Hf2Ge2SeS (P4mm)

Hf2Ge2SeS was derived from Zr2Ge2SeS (P4mm; itself made from ZrSiS by substitution) by replacing Zr by Hf.

How was it computed?
The geometry is from LDA (VASP, 500 eV cutoff) under symmetry constraints. Values from the machine-learned potential PET-OMAD-S follow a separate relaxation.

Computing times, on virtual CPUs of a shared server
Method | k-points | One run
LDA (VASP) | 11×11×5 | not given
rSCAN (GPAW) | 11×11×5 | 4 min on 4 CPUs
PET-OMAD-S | n/a | under 1 s on 1 CPU
One run is the wall time to compute the 6-atom cell from scratch, at fixed geometry with those k-points, plus any analysis of its bands, orbitals and charges, which differs between methods.

The density of states is a broadened average over interpolated bands, and can be 20% or more from the value at the Fermi level itself. The orbitals' densities at the program's own Fermi level add up to more than the LDA density of states. Two such values in three are over 10% too low, and some by half. The formation energy's elemental references include the S8 molecule.

Where are the atoms?
The crystal is tetragonal (P4mm). Its primitive cell in fractional coordinates:
a, b, c = 3.6, 3.6, 7.968 Å; α, β, γ = 90°, 90°, 90°
S 0 0 0.622
Ge 0 0.5 0.9986
Ge 0.5 0 0.9986
Se 0.5 0.5 0.3834
Hf 0 0 0.2668
Hf 0.5 0.5 0.7305

What does the calculation predict?
Property | LDA | PET-OMAD-S
Formation energy (eV/atom) | −1.146 | −1.088
Volume per atom (Å³) | 17.21 | 17.63
Bulk modulus (GPa) | n/a | 122
Density of states at E_F (states/eV per atom) | 0.13 | n/a

It has no band gap in LDA, and the states at the Fermi level are mainly Hf d. With 15×15×7 k-points in place of 11×11×5, LDA gives a density of states at E_F of 0.17 states/eV per atom.

What is known of its stability?
At 0 K, PET-OMAD-S finds no imaginary vibration in a supercell of 24 atoms.